Relaxed structures: RbBe2BO3F2

Biaxial strain was applied to RbBe2BO3F2 in the (0001) plane. Positive strain is tensile. The atoms and the rest of the lattice relaxed, so that the only stress is the imposed one.

RbBe2BO3F2 (R32), -1.2% biaxial strain in the (0001) plane, relaxed in PBEsol (VASP):
{"group": "R32", "cell": {"a": 4.395, "c": 20.103}, "sites": [["B", "3a", 0, 0, 0], ["Be", "6c", 0, 0, 0.3045], ["F", "6c", 0, 0, 0.228], ["O", "9d", 0, 0.3115, 0], ["Rb", "3b", 0, 0, 0.5]]}

RbBe2BO3F2 (R32), -2.4% biaxial strain in the (0001) plane, relaxed in PBEsol (VASP):
{"group": "R32", "cell": {"a": 4.341, "c": 20.403}, "sites": [["B", "3b", 0, 0, 0.5], ["Be", "6c", 0, 0, 0.1959], ["F", "6c", 0, 0, 0.2714], ["O", "9e", 0, 0.3137, 0.5], ["Rb", "3a", 0, 0, 0]]}

RbBe2BO3F2 (R32), -3.6% biaxial strain in the (0001) plane, relaxed in PBEsol (VASP):
{"group": "R32", "cell": {"a": 4.288, "c": 20.71}, "sites": [["B", "3b", 0, 0, 0.5], ["Be", "6c", 0, 0, 0.1963], ["F", "6c", 0, 0, 0.2707], ["O", "9e", 0, 0.316, 0.5], ["Rb", "3a", 0, 0, 0]]}

RbBe2BO3F2 (R32), -3.6% biaxial strain in the (0001) plane, other dimensions held, relaxed in PBEsol (VASP):
{"group": "R32", "cell": {"a": 4.288, "c": 19.81}, "sites": [["B", "3a", 0, 0, 0], ["Be", "6c", 0, 0, 0.3028], ["F", "6c", 0, 0, 0.2256], ["O", "9d", 0, 0.3158, 0], ["Rb", "3b", 0, 0, 0.5]]}
